Relaxed structures: NbZr2Mo3N6

In NbZr2Mo3N6, every Mo atom was replaced by Al or W. Each began in the structure of NbZr2Mo3N6, and the atoms and the lattice relaxed within its symmetry.

NbZr2Mo3N6 (P3m1), spin-polarized, unstable to distortion according to a learned potential, relaxed in PBE:
{"group": "P3m1", "cell": {"a": 3.205, "c": 14.863}, "sites": [["Mo", "1a", 0, 0, 0.3385], ["Mo", "1c", "2/3", "1/3", 0.1654], ["Mo", "1c", "2/3", "1/3", 0.6826], ["N", "1a", 0, 0, 0.0886], ["N", "1a", 0, 0, 0.5842], ["N", "1b", "1/3", "2/3", 0.2479], ["N", "1b", "1/3", "2/3", 0.74], ["N", "1c", "2/3", "1/3", 0.4116], ["N", "1c", "2/3", "1/3", 0.9118], ["Nb", "1a", 0, 0, 0.8251], ["Zr", "1b", "1/3", "2/3", 0.0069], ["Zr", "1b", "1/3", "2/3", 0.4974]]}
